Computed properties of AlRuO3 (Pm-3m)

AlRuO3 was built from TiBiO3 (R-3m; itself made from BiFeO3 by substitution) by replacing Ti by Al, then replacing Bi by Ru.

The geometry is from PBE (VASP, 520 eV cutoff) under symmetry constraints. Values from the machine-learned potential MACE-MPA-0 and r2SCAN (our DFT code) follow a separate relaxation.

Computing times, on virtual CPUs of a shared Intel Xeon (Granite Rapids) server
Method | k-points | One run
PBE (VASP) | 9×9×9 | not given
r2SCAN (our DFT code) | 9×9×9 | 18 s on 1 CPU
HSE06 (our DFT code) | 5×5×5 | 73 s on 1 CPU
MACE-MPA-0 | n/a | under 1 s on 1 CPU
One run is the wall time to compute the 5-atom cell from scratch, at fixed geometry with those k-points, plus any analysis of its bands, orbitals and charges, which differs between methods.

A machine-learned potential finds that this structure, once disturbed, distorts and gains at least 640 meV per atom. PBE often misses the gap of magnetic compounds like this one. Bulk AlRuO3 was computed with parallel spins. At its relaxed geometry under PBE, the lower of two antiparallel starts ends about 755 meV per magnetic atom lower, so the moment, gap and stability given are not the ground state's. A review of the runs doubts the spin moment per atom and formation energy from PBEsol (SIESTA), as the run may have ended in a false, metastable or unconverged electronic or spin state.

Formation energy (eV/atom): PBE gives −1.086, MACE-MPA-0 gives −1.163, r2SCAN gives −1.418
Spin moment per atom (μB): PBE gives 0.96, r2SCAN gives 1.00
Volume per atom (Å³): PBE gives 10.16, MACE-MPA-0 gives 9.79, r2SCAN gives 9.86
Bulk modulus (GPa): PBE gives 164, MACE-MPA-0 gives 185, r2SCAN gives 214

It has no band gap in PBE, and the states at the Fermi level are mainly Ru d and O p. In our DFT code, PBE gives a bulk modulus of 179 GPa. With 12×12×12 k-points in place of 9×9×9, PBE converged to another spin state. Local-orbital PBEsol in the program SIESTA disagrees on the spin moment per atom, giving 0.00 μB.

At 0 K, PBE in our DFT code finds it unstable in this magnetic order.

The crystal is cubic (Pm-3m). Its primitive cell in extended XYZ format, in Å:
5
Lattice="2.6191 1.5121 2.1385 -2.6191 1.5121 2.1385 0 -3.0243 2.1385" pbc="T T T"
O -1.31 -0.756 2.138
O 1.31 -0.756 2.138
O 0 1.512 2.138
Al 0 0 3.208
Ru 0 0 0